Relaxed structures: TaWMo2

One point defect at a time was put into TaWMo2: W-on-Mo antisite (next to 2 Mo, 4 Ta and 2 W); N interstitial. The perfect cell has 36 atoms. Its lattice was held, and the atoms relaxed.

TaWMo2 (Imm2), relaxed in PBEsol:
{"group": "Imm2", "cell": {"a": 3.167, "b": 4.476, "c": 8.978}, "sites": [["Mo", "2a", 0, 0, 0.5014], ["Mo", "2b", 0, 0.5, 0.2475], ["Ta", "2a", 0, 0, 0.9999], ["W", "2b", 0, 0.5, 0.7549]]}

A neutral W-on-Mo antisite (next to 2 Mo, 4 Ta and 2 W) in TaWMo2 (Imm2), 36-atom cell, relaxed in r2SCAN:
{"group": "Imm2", "cell": {"a": 9.56, "b": 13.498, "c": 9.037}, "sites": [["Mo", "2a", 0, 0, 0.4196], ["Mo", "4c", 0.1668, 0.5, 0.9194], ["Mo", "4c", 0.1669, 0, 0.6653], ["Mo", "4d", 0, 0.1665, 0.1653], ["Mo", "4d", 0, 0.3335, 0.4191], ["Mo", "8e", 0.1665, 0.3334, 0.6653], ["Mo", "8e", 0.1666, 0.1667, 0.9195], ["Ta", "2b", 0, 0.5, 0.6668], ["Ta", "4c", 0.1666, 0, 0.1668], ["Ta", "4d", 0, 0.1667, 0.6668], ["Ta", "8e", 0.1671, 0.3329, 0.1668], ["W", "2a", 0, 0, 0.9112], ["W", "2b", 0, 0.5, 0.1651], ["W", "4c", 0.1669, 0.5, 0.4115], ["W", "4d", 0, 0.3335, 0.9118], ["W", "8e", 0.1665, 0.1667, 0.4114]]}

A neutral W-on-Mo antisite (next to 2 Mo, 4 Ta and 2 W) in TaWMo2 (Imm2), 36-atom cell, relaxed in PBEsol:
{"group": "Imm2", "cell": {"a": 9.501, "b": 13.429, "c": 8.978}, "sites": [["Mo", "2a", 0, 0, 0.4192], ["Mo", "4c", 0.1668, 0, 0.6653], ["Mo", "4c", 0.1668, 0.5, 0.919], ["Mo", "4d", 0, 0.1665, 0.1653], ["Mo", "4d", 0, 0.3334, 0.4188], ["Mo", "8e", 0.1665, 0.3334, 0.6653], ["Mo", "8e", 0.1666, 0.1667, 0.9191], ["Ta", "2b", 0, 0.5, 0.6667], ["Ta", "4c", 0.1665, 0, 0.1668], ["Ta", "4d", 0, 0.1667, 0.6668], ["Ta", "8e", 0.1671, 0.3328, 0.1668], ["W", "2a", 0, 0, 0.9116], ["W", "2b", 0, 0.5, 0.1651], ["W", "4c", 0.1669, 0.5, 0.4119], ["W", "4d", 0, 0.3335, 0.9121], ["W", "8e", 0.1665, 0.1667, 0.4118]]}

A neutral N interstitial in TaWMo2 (Imm2), 36-atom cell, relaxed in r2SCAN:
37
Lattice="0 0 -9.0374 4.7798 6.7489 -4.5187 4.7798 -6.7489 4.5187" pbc="T T T"
W 4.784 4.491 -11.352
Ta 3.187 4.437 -9.073
Ta 3.187 -0.007 -9.014
Mo 1.587 2.241 -9.032
Mo 4.786 2.241 -9.032
Ta 6.358 4.518 -9.019
W 6.369 -2.258 -6.834
W 3.187 -2.245 -6.795
Mo 7.966 -0.015 -6.751
W 3.187 2.222 -6.809
W 6.354 2.245 -6.758
Mo 1.596 -0.011 -6.749
Mo 4.777 -0.011 -6.749
Mo 4.797 4.448 -6.741
Mo 0.017 -0.022 -4.562
Mo 6.356 -0.022 -4.562
Ta 4.795 -2.231 -4.501
Mo 3.187 0 -4.512
Ta 1.597 2.233 -4.492
Ta 4.777 2.233 -4.492
Ta 7.966 2.229 -4.498
Mo 3.187 4.467 -4.526
Mo 6.373 4.486 -4.496
Mo 3.187 -4.323 -4.277
W 7.966 -0.245 -2.509
W 1.6 -0.02 -2.294
W 4.774 -0.02 -2.294
W 4.799 -4.504 -2.24
Mo 6.356 -2.301 -2.222
Mo 3.187 -2.221 -2.172
Mo 3.187 2.23 -2.225
Mo 6.398 2.229 -2.207
N 7.966 1.087 -1.14
Mo 4.78 -2.263 0.023
Ta 6.391 0.006 -0.007
Ta 9.542 0.006 -0.007
Mo 4.755 -4.52 2.311

A neutral N interstitial in TaWMo2 (Imm2), 36-atom cell, relaxed in PBEsol:
37
Lattice="0 0 -8.9776 4.7505 6.7143 -4.4888 4.7505 -6.7143 4.4888" pbc="T T T"
W 4.754 4.469 -11.276
Ta 3.167 -0.006 -8.954
Mo 1.578 2.23 -8.972
Mo 4.756 2.23 -8.972
Ta 3.167 4.413 -9.016
Ta 6.318 4.495 -8.96
W 6.33 -2.246 -6.787
W 3.167 2.209 -6.76
W 3.167 -2.232 -6.746
Mo 1.586 -0.012 -6.708
Mo 4.748 -0.012 -6.708
Mo 7.917 -0.013 -6.708
W 6.313 2.233 -6.708
Mo 4.769 4.423 -6.698
Ta 4.767 -2.219 -4.471
Mo 0.019 -0.022 -4.535
Mo 3.167 0 -4.483
Mo 6.315 -0.022 -4.535
Ta 1.587 2.221 -4.461
Ta 4.747 2.221 -4.461
Ta 7.917 2.216 -4.467
Mo 3.167 4.444 -4.497
Mo 6.334 4.462 -4.465
Mo 3.167 -4.295 -4.243
W 7.917 -0.249 -2.493
W 1.59 -0.021 -2.276
W 4.744 -0.021 -2.276
W 4.772 -4.481 -2.219
Mo 6.316 -2.292 -2.21
Mo 3.167 -2.211 -2.158
Mo 3.167 2.218 -2.212
Mo 6.363 2.214 -2.192
N 7.917 1.094 -1.138
Mo 4.751 -2.253 0.024
Ta 6.355 0.008 -0.011
Ta 9.48 0.008 -0.011
Mo 4.722 -4.5 2.297
